Relaxed structures: Mg3MoN4

In Mg3MoN4, one Mg atom in 12 (site 1 of 2) was replaced by Ga or Ag. All runs used one cell of 32 atoms, in which the atoms and the lattice relaxed.

Ga substituting for Mg (site 1 of 2) in Mg3MoN4 (Pmn21), 1 in 12, spin-polarized, relaxed in r2SCAN (VASP):
32
Lattice="0 5.8072 -5.2433 0 -5.792 -5.2265 -6.7003 0.0076 -5.2349" pbc="T T T"
N -4.994 -1.808 -10.964
N -3.338 0.823 -10.988
Mg -5.026 -3.844 -10.458
Mg -5.008 1.932 -10.463
Mo -3.349 -0.956 -10.419
N -3.346 -1.004 -8.566
N -3.354 4.795 -8.575
N -5.16 -3.926 -8.35
N 0 -0.773 -8.393
N -5.145 1.891 -8.367
N -1.54 1.873 -8.359
Mg -3.351 0.943 -7.854
Mg -1.664 3.883 -7.854
Mg -3.349 -4.857 -7.846
Mg -5.036 -1.917 -7.845
Mg -1.653 -1.904 -7.84
Mo 0 0.979 -7.803
Mg -5.047 3.896 -7.848
N 0 -4.787 -5.962
N 0 0.907 -5.909
N -4.899 -1.868 -5.754
N -3.362 0.816 -5.753
N -1.801 3.931 -5.762
N -1.706 -1.816 -5.729
Mg 0 4.873 -5.253
Mg -1.675 -3.852 -5.223
Mo -3.351 -0.964 -5.184
Ga 0 -0.939 -5.181
Mg -1.692 1.924 -5.228
N 0 -0.806 -3.188
N -1.556 1.884 -3.132
Mo 0 1.003 -2.581

Ga substituting for Mg (site 1 of 2) in Mg3MoN4 (Pmn21), 1 in 12, spin-polarized, relaxed in PBEsol (VASP):
32
Lattice="0 5.8137 -5.2383 0 -5.7935 -5.2159 -6.6976 0.0101 -5.2271" pbc="T T T"
N -3.336 0.82 -10.966
N -4.988 -1.801 -10.941
Mg -5.01 1.934 -10.451
Mg -5.024 -3.841 -10.438
Mo -3.347 -0.955 -10.405
N -3.343 -0.998 -8.559
N -3.354 4.806 -8.57
N 0 -0.765 -8.378
N -5.144 1.896 -8.352
N -5.156 -3.924 -8.332
N -1.541 1.88 -8.343
Mg -1.66 3.892 -7.851
Mg -3.348 -4.855 -7.833
Mg -5.037 -1.912 -7.839
Mg -1.649 -1.899 -7.828
Mg -3.35 0.948 -7.844
Mo 0 0.987 -7.79
Mg -5.048 3.904 -7.839
N 0 -4.787 -5.952
N 0 0.898 -5.901
N -1.806 3.936 -5.756
N -4.892 -1.867 -5.744
N -1.71 -1.811 -5.714
N -3.362 0.81 -5.739
Mg -1.673 -3.851 -5.211
Mo -3.35 -0.965 -5.177
Ga 0 -0.938 -5.175
Mg -1.688 1.924 -5.224
Mg 0 4.882 -5.249
N 0 -0.798 -3.188
N -1.553 1.886 -3.125
Mo 0 1.005 -2.578

Ag substituting for Mg (site 1 of 2) in Mg3MoN4 (Pmn21), 1 in 12, spin-polarized, relaxed in r2SCAN (VASP):
32
Lattice="0 5.8306 -5.2354 0 -5.807 -5.2095 -6.8036 0.0118 -5.2224" pbc="T T T"
N -4.824 -1.922 -10.996
N -3.405 0.826 -10.955
Mg -5.08 -3.886 -10.43
Mo -3.365 -0.958 -10.387
Mg -5.073 1.958 -10.443
N -3.398 4.836 -8.551
N -3.405 -0.983 -8.538
N -1.575 1.898 -8.358
N -5.228 -3.92 -8.345
N 0 -0.774 -8.302
N -5.244 1.89 -8.346
Mg -5.115 3.923 -7.855
Mg -3.405 -4.85 -7.818
Mg -5.101 -1.916 -7.82
Mg -1.689 -1.896 -7.842
Mg -3.399 0.969 -7.831
Mo 0 1.05 -7.78
Mg -1.703 3.903 -7.833
N 0 1.178 -5.972
N 0 -4.789 -5.94
N -1.979 -1.934 -5.774
N -5.005 -1.838 -5.707
N -3.398 0.814 -5.732
N -1.799 3.981 -5.72
Ag 0 -1.089 -5.261
Mg -1.724 -3.898 -5.207
Mo -3.438 -0.97 -5.164
Mg -1.731 1.946 -5.221
Mg 0 4.891 -5.213
N -1.56 1.879 -3.124
N 0 -0.817 -3.048
Mo 0 1.012 -2.572

Ag substituting for Mg (site 1 of 2) in Mg3MoN4 (Pmn21), 1 in 12, spin-polarized, relaxed in PBEsol (VASP):
32
Lattice="0 5.8297 -5.2114 0 -5.8062 -5.1858 -6.8069 0.0117 -5.1986" pbc="T T T"
N -4.842 -1.907 -10.929
N -3.401 0.825 -10.898
Mg -5.091 -3.883 -10.386
Mg -5.073 1.954 -10.399
Mo -3.366 -0.957 -10.339
N -3.402 -0.983 -8.494
N -3.405 4.835 -8.507
N -5.236 -3.923 -8.297
N 0 -0.773 -8.269
N -5.246 1.891 -8.302
N -1.57 1.895 -8.31
Mg -3.405 -4.846 -7.787
Mg -5.108 -1.911 -7.798
Mg -1.685 -1.895 -7.803
Mg -3.401 0.972 -7.8
Mg -5.122 3.923 -7.816
Mg -1.699 3.907 -7.811
Mo 0 1.042 -7.74
N 0 -4.798 -5.914
N 0 1.154 -5.929
N -1.965 -1.919 -5.73
N -5.002 -1.841 -5.683
N -3.406 0.813 -5.699
N -1.805 3.977 -5.696
Mg -1.716 -3.895 -5.187
Ag 0 -1.084 -5.249
Mg -1.734 1.942 -5.2
Mg 0 4.884 -5.201
Mo -3.441 -0.969 -5.141
N 0 -0.808 -3.057
N -1.561 1.88 -3.103
Mo 0 1.009 -2.567
